Relaxed structures: BiCl3

Biaxial strain was applied to BiCl3 in the (001) plane. Positive strain is tensile. The atoms and the rest of the lattice relaxed, so that the only stress is the imposed one.

BiCl3 (Pm-3m), relaxed in PBEsol (Quantum ESPRESSO):
{"group": "Pm-3m", "cell": {"a": 5.371}, "sites": [["Bi", "1a", 0, 0, 0], ["Cl", "3d", 0, 0, 0.5]]}

BiCl3 (Pm-3m), relaxed in PBE (VASP):
{"group": "Pm-3m", "cell": {"a": 5.431}, "sites": [["Bi", "1a", 0, 0, 0], ["Cl", "3d", 0, 0, 0.5]]}

BiCl3 (Pm-3m), -2% biaxial strain in the (001) plane, relaxed in PBEsol (Quantum ESPRESSO):
{"group": "P4/mmm", "cell": {"a": 5.264, "c": 5.385}, "sites": [["Bi", "1a", 0, 0, 0], ["Cl", "1b", 0, 0, 0.5], ["Cl", "2f", 0, 0.5, 0]]}

BiCl3 (Pm-3m), -2% biaxial strain in the (001) plane, relaxed in PBE (VASP):
{"group": "P4/mmm", "cell": {"a": 5.322, "c": 5.447}, "sites": [["Bi", "1a", 0, 0, 0], ["Cl", "1b", 0, 0, 0.5], ["Cl", "2f", 0, 0.5, 0]]}

BiCl3 (Pm-3m), -1% biaxial strain in the (001) plane, relaxed in PBEsol (Quantum ESPRESSO):
{"group": "P4/mmm", "cell": {"a": 5.317, "c": 5.379}, "sites": [["Bi", "1a", 0, 0, 0], ["Cl", "1b", 0, 0, 0.5], ["Cl", "2f", 0, 0.5, 0]]}

BiCl3 (Pm-3m), -1% biaxial strain in the (001) plane, relaxed in PBE (VASP):
{"group": "P4/mmm", "cell": {"a": 5.377, "c": 5.439}, "sites": [["Bi", "1a", 0, 0, 0], ["Cl", "1b", 0, 0, 0.5], ["Cl", "2f", 0, 0.5, 0]]}

BiCl3 (Pm-3m), +1% biaxial strain in the (001) plane, relaxed in PBEsol (Quantum ESPRESSO):
{"group": "P4/mmm", "cell": {"a": 5.425, "c": 5.365}, "sites": [["Bi", "1a", 0, 0, 0], ["Cl", "1b", 0, 0, 0.5], ["Cl", "2f", 0, 0.5, 0]]}

BiCl3 (Pm-3m), +1% biaxial strain in the (001) plane, relaxed in PBE (VASP):
{"group": "P4/mmm", "cell": {"a": 5.485, "c": 5.423}, "sites": [["Bi", "1a", 0, 0, 0], ["Cl", "1b", 0, 0, 0.5], ["Cl", "2f", 0, 0.5, 0]]}

BiCl3 (Pm-3m), +2% biaxial strain in the (001) plane, relaxed in PBEsol (Quantum ESPRESSO):
{"group": "P4/mmm", "cell": {"a": 5.478, "c": 5.358}, "sites": [["Bi", "1a", 0, 0, 0], ["Cl", "1b", 0, 0, 0.5], ["Cl", "2f", 0, 0.5, 0]]}

BiCl3 (Pm-3m), +2% biaxial strain in the (001) plane, relaxed in PBE (VASP):
{"group": "P4/mmm", "cell": {"a": 5.54, "c": 5.416}, "sites": [["Bi", "1a", 0, 0, 0], ["Cl", "1b", 0, 0, 0.5], ["Cl", "2f", 0, 0.5, 0]]}

BiCl3 (Pm-3m), +2% biaxial strain in the (001) plane, other dimensions held, relaxed in PBEsol (Quantum ESPRESSO):
{"group": "P4/mmm", "cell": {"a": 5.478, "c": 5.371}, "sites": [["Bi", "1a", 0, 0, 0], ["Cl", "1b", 0, 0, 0.5], ["Cl", "2f", 0, 0.5, 0]]}

BiCl3 (Pm-3m), +2% biaxial strain in the (001) plane, other dimensions held, relaxed in PBE (VASP):
{"group": "P4/mmm", "cell": {"a": 5.54, "c": 5.431}, "sites": [["Bi", "1a", 0, 0, 0], ["Cl", "1b", 0, 0, 0.5], ["Cl", "2f", 0, 0.5, 0]]}
